Computed properties of Au2TeO3 (Pma2)

Au2TeO3 was modelled from Hg2TeO3 (Pma2) by replacing Hg by Ag, then replacing Ag by Au.

How was it computed?
The geometry is from rev-vdW-DF2 (VASP, 520 eV cutoff) under symmetry constraints. Single-point runs followed with the hybrid HSE06@PBE (GPAW) and r2SCAN (VASP).

Computing times, on virtual CPUs of a shared server
Method | k-points | One run
rev-vdW-DF2 (VASP) | 3×6×9 | not given
r2SCAN (VASP) | 3×6×9 | not given
HSE06@PBE (GPAW) | 2×3×5 | 6.6 min on 4 CPUs
One run is the wall time to compute the 12-atom cell from scratch, at fixed geometry with those k-points, plus any analysis of its bands, orbitals and charges, which differs between methods.

The cell's proportions changed by 25% as it relaxed. A machine-learned potential finds that this structure, once disturbed, distorts and gains at least 43 meV per atom. The HSE06@PBE k-mesh misses a band edge, which was reached by a step of 0.33 eV along the rev-vdW-DF2 bands. Spin-orbit coupling is left out of the properties listed below, though the crystal holds Te.

Where are the atoms?
The crystal is orthorhombic (Pma2). Its primitive cell in extended XYZ format, in Å:
12
Lattice="9.5789 0 0 0 5.9891 0 0 0 3.5618" pbc="T T T"
O 7.184 3.115 1.611
O 2.395 2.875 1.611
O 3.805 4.865 0.039
O 0.985 4.865 0.039
O 8.594 1.124 0.039
O 5.774 1.124 0.039
Te 2.395 4.91 1.37
Te 7.184 1.079 1.37
Au 0.796 1.847 0.798
Au 8.783 4.143 0.798
Au 3.993 1.847 0.798
Au 5.586 4.143 0.798

Te has 3 O at 1.94 to 2.05 Å.

What does the calculation predict?
Band gap (eV): rev-vdW-DF2 gives 0.73, HSE06@PBE gives 1.53, r2SCAN gives 0.95
Formation energy (eV/atom): rev-vdW-DF2 gives −0.416
Volume per atom (Å³): rev-vdW-DF2 gives 17.03

In rev-vdW-DF2 the gap is indirect; the valence edge is mainly Au d and O p.